Relaxed structures: InGa2P2As

The outermost plane of As on both faces of a (100) film of InGa2P2As was replaced by N or Sb. The film has 24 atoms in its cell. They relaxed, at the in-plane lattice that an earlier step gave it.

A (100) film of InGa2P2As, about 8 Å thick (on the ordered crystal's own axes), relaxed in PBE (Quantum ESPRESSO):
24
Lattice="5.7386 0 0 0 12.1764 0 0 0 19.0531" pbc="T T F"
As 1.595 0 6.124
P 1.342 3.9 6.334
P 1.342 8.277 6.334
In 2.535 6.088 6.88
Ga 2.634 2.055 7
Ga 2.634 10.122 7
In 0.094 0 8.355
Ga 0.163 3.979 8.41
Ga 0.163 8.197 8.41
As 4.578 6.088 8.519
P 4.371 2.128 8.595
P 4.371 10.049 8.595
As 1.708 0 10.534
P 1.502 3.961 10.458
P 1.502 8.216 10.458
Ga 3.033 2.109 10.643
Ga 3.033 10.068 10.643
In 2.964 6.088 10.699
Ga 5.504 4.034 12.053
Ga 5.504 8.143 12.053
In 5.404 0 12.173
P 4.211 2.188 12.719
P 4.211 9.988 12.719
As 4.464 6.088 12.929

A (100) film of InGa2P2As, about 8 Å thick (on the ordered crystal's own axes), with N for the outermost As, relaxed in PBE (Quantum ESPRESSO):
24
Lattice="5.7386 0 0 0 12.1764 0 0 0 19.811" pbc="T T F"
P 1.359 3.695 6.706
P 1.359 8.481 6.706
In 2.461 6.088 7.116
N 1.771 0 7.466
Ga 2.53 1.747 7.526
Ga 2.53 10.43 7.526
As 4.607 6.088 8.643
Ga 0.151 3.943 8.736
Ga 0.151 8.234 8.736
In 0.162 0 8.956
P 4.371 2.08 9.005
P 4.371 10.097 9.005
P 1.502 4.009 10.807
P 1.502 8.168 10.807
In 3.032 6.088 10.855
Ga 3.02 2.146 11.075
Ga 3.02 10.031 11.075
As 1.738 0 11.168
Ga 5.4 4.342 12.285
N 4.641 6.088 12.345
Ga 5.4 7.835 12.285
In 5.33 0 12.695
P 4.228 2.393 13.105
P 4.228 9.783 13.105

A (100) film of InGa2P2As, about 8 Å thick (on the ordered crystal's own axes), with Sb for the outermost As, relaxed in PBE (Quantum ESPRESSO):
24
Lattice="5.7386 0 0 0 12.1764 0 0 0 19.811" pbc="T T F"
Sb 1.599 0 6.195
P 1.321 3.96 6.734
P 1.321 8.216 6.734
Ga 2.667 2.145 7.321
In 2.551 6.088 7.336
Ga 2.667 10.032 7.321
In 0.067 0 8.632
Ga 0.162 3.993 8.823
Ga 0.162 8.184 8.823
P 4.371 2.141 8.952
As 4.565 6.088 9.002
P 4.371 10.036 8.952
As 1.696 0 10.809
P 1.501 3.947 10.859
P 1.501 8.229 10.859
Ga 3.032 2.096 10.988
Ga 3.032 10.081 10.988
In 2.936 6.088 11.179
In 5.421 0 12.475
Ga 5.536 3.944 12.49
Ga 5.536 8.233 12.49
P 4.19 2.128 13.077
P 4.19 10.048 13.077
Sb 4.468 6.088 13.616
